Relaxed structures: HfWSe4

Biaxial strain was applied to HfWSe4 in the (001) plane. Positive strain is tensile. Indices refer to the conventional cell of the ordered crystal (P2/m). On the hexagonal axes of the simpler crystal in which W and Hf aren't told apart, (001) is of the type {0001}. The atoms and the rest of the lattice relaxed, so that the only stress is the imposed one.

HfWSe4 (P2/m), +0.75% biaxial strain in the (001) plane, relaxed in r2SCAN+rVV10:
{"group": "P2/m", "cell": {"a": 6.174, "b": 3.555, "c": 6.203, "beta": 90.12}, "sites": [["Hf", "1a", 0, 0, 0], ["Se", "2m", 0.3441, 0, 0.2556], ["Se", "2n", 0.1756, 0.5, 0.7382], ["W", "1e", 0.5, 0.5, 0]]}

HfWSe4 (P2/m), +0.75% biaxial strain in the (001) plane, relaxed in rVV10:
{"group": "P2/m", "cell": {"a": 6.223, "b": 3.606, "c": 6.256, "beta": 90.08}, "sites": [["Hf", "1a", 0, 0, 0], ["Se", "2m", 0.2599, 0, 0.3434], ["Se", "2n", 0.2658, 0.5, 0.8247], ["W", "1f", 0, 0.5, 0.5]]}

HfWSe4 (P2/m), +1.5% biaxial strain in the (001) plane, relaxed in r2SCAN+rVV10:
{"group": "P2/m", "cell": {"a": 6.175, "b": 3.582, "c": 6.22, "beta": 90.11}, "sites": [["Hf", "1a", 0, 0, 0], ["Se", "2m", 0.2549, 0, 0.3444], ["Se", "2n", 0.261, 0.5, 0.8242], ["W", "1f", 0, 0.5, 0.5]]}

HfWSe4 (P2/m), +1.5% biaxial strain in the (001) plane, relaxed in rVV10:
{"group": "P2/m", "cell": {"a": 6.193, "b": 3.633, "c": 6.303, "beta": 90.08}, "sites": [["Hf", "1a", 0, 0, 0], ["Se", "2m", 0.2592, 0, 0.3437], ["Se", "2n", 0.2651, 0.5, 0.8246], ["W", "1f", 0, 0.5, 0.5]]}

HfWSe4 (P2/m), +2.25% biaxial strain in the (001) plane, relaxed in r2SCAN+rVV10:
{"group": "P2/m", "cell": {"a": 6.148, "b": 3.608, "c": 6.265, "beta": 90.11}, "sites": [["Hf", "1a", 0, 0, 0], ["Se", "2m", 0.2541, 0, 0.3447], ["Se", "2n", 0.2602, 0.5, 0.8241], ["W", "1f", 0, 0.5, 0.5]]}

HfWSe4 (P2/m), +2.25% biaxial strain in the (001) plane, relaxed in rVV10:
{"group": "P2/m", "cell": {"a": 6.162, "b": 3.659, "c": 6.349, "beta": 90.07}, "sites": [["Hf", "1a", 0, 0, 0], ["Se", "2m", 0.2586, 0, 0.344], ["Se", "2n", 0.2644, 0.5, 0.8244], ["W", "1f", 0, 0.5, 0.5]]}

HfWSe4 (P2/m), +2.25% biaxial strain in the (001) plane, other dimensions held, relaxed in r2SCAN+rVV10:
{"group": "P2/m", "cell": {"a": 6.23, "b": 3.608, "c": 6.266, "beta": 90.12}, "sites": [["Hf", "1a", 0, 0, 0], ["Se", "2m", 0.2512, 0, 0.3447], ["Se", "2n", 0.2571, 0.5, 0.8241], ["W", "1f", 0, 0.5, 0.5]]}

HfWSe4 (P2/m), +2.25% biaxial strain in the (001) plane, other dimensions held, relaxed in rVV10:
{"group": "P2/m", "cell": {"a": 6.253, "b": 3.659, "c": 6.349, "beta": 90.09}, "sites": [["Hf", "1a", 0, 0, 0], ["Se", "2m", 0.2554, 0, 0.3441], ["Se", "2n", 0.2611, 0.5, 0.8246], ["W", "1f", 0, 0.5, 0.5]]}
